Relaxed structures: Pb3Sn

The outermost plane of Pb on both faces of a (0001) film of Pb3Sn was replaced by Cu, Ge or In. The film has 16 atoms in its cell. They relaxed, at the in-plane lattice that an earlier step gave it.

A (0001) film of Pb3Sn, about 11 Å thick, relaxed in PBEsol:
16
Lattice="6.9771 0 0 -3.4886 6.0424 0 0 0 21.4677" pbc="T T F"
Pb 0 2.023 6.592
Pb -1.736 5.031 6.592
Pb 1.736 5.031 6.592
Sn 3.489 2.014 6.684
Sn 0 4.028 9.183
Pb 1.76 1.016 9.292
Pb 5.218 1.016 9.292
Pb 3.489 4.011 9.292
Pb 0 2.032 12.176
Pb -1.729 5.026 12.176
Pb 1.729 5.026 12.176
Sn 3.489 2.014 12.285
Sn 0 4.028 14.784
Pb 1.752 1.012 14.875
Pb 5.225 1.012 14.875
Pb 3.489 4.019 14.875

A (0001) film of Pb3Sn, about 11 Å thick, with Cu for the outermost Pb, relaxed in PBEsol:
16
Lattice="6.9771 0 0 -3.4886 6.0424 0 0 0 21.2825" pbc="T T F"
Sn 3.489 2.014 6.691
Cu 0 1.433 7.257
Cu -2.248 5.326 7.257
Cu 2.248 5.326 7.257
Sn 0 4.028 7.378
Pb 1.804 1.041 9.27
Pb 5.173 1.041 9.27
Pb 3.489 3.959 9.27
Pb 0 2.083 12.013
Pb -1.685 5.001 12.013
Pb 1.685 5.001 12.013
Sn 3.489 2.014 13.905
Cu 1.241 0.716 14.025
Cu 5.736 0.716 14.025
Cu 3.489 4.61 14.025
Sn 0 4.028 14.592

A (0001) film of Pb3Sn, about 11 Å thick, with Ge for the outermost Pb, relaxed in PBEsol:
16
Lattice="6.9771 0 0 -3.4886 6.0424 0 0 0 21.2825" pbc="T T F"
Sn 3.489 2.014 6.62
Ge 0 2.468 6.892
Ge -1.351 4.808 6.892
Ge 1.351 4.808 6.892
Pb 1.689 0.975 9.083
Pb 5.289 0.975 9.083
Pb 3.489 4.093 9.083
Sn 0 4.028 9.351
Sn 3.489 2.014 11.931
Pb 0 1.95 12.2
Pb -1.8 5.067 12.2
Pb 1.8 5.067 12.2
Ge 2.137 1.234 14.391
Ge 4.84 1.234 14.391
Ge 3.489 3.575 14.391
Sn 0 4.028 14.662

A (0001) film of Pb3Sn, about 11 Å thick, with In for the outermost Pb, relaxed in PBEsol:
16
Lattice="6.9771 0 0 -3.4886 6.0424 0 0 0 21.2825" pbc="T T F"
In 0 2.082 6.516
In -1.685 5.001 6.516
In 1.685 5.001 6.516
Sn 3.489 2.014 6.564
Pb 1.778 1.027 9.225
Pb 5.199 1.027 9.225
Pb 3.489 3.989 9.225
Sn 0 4.028 9.274
Sn 3.489 2.014 12.008
Pb 0 2.054 12.058
Pb -1.71 5.016 12.058
Pb 1.71 5.016 12.058
Sn 0 4.028 14.718
In 1.803 1.041 14.766
In 5.174 1.041 14.766
In 3.489 3.96 14.766
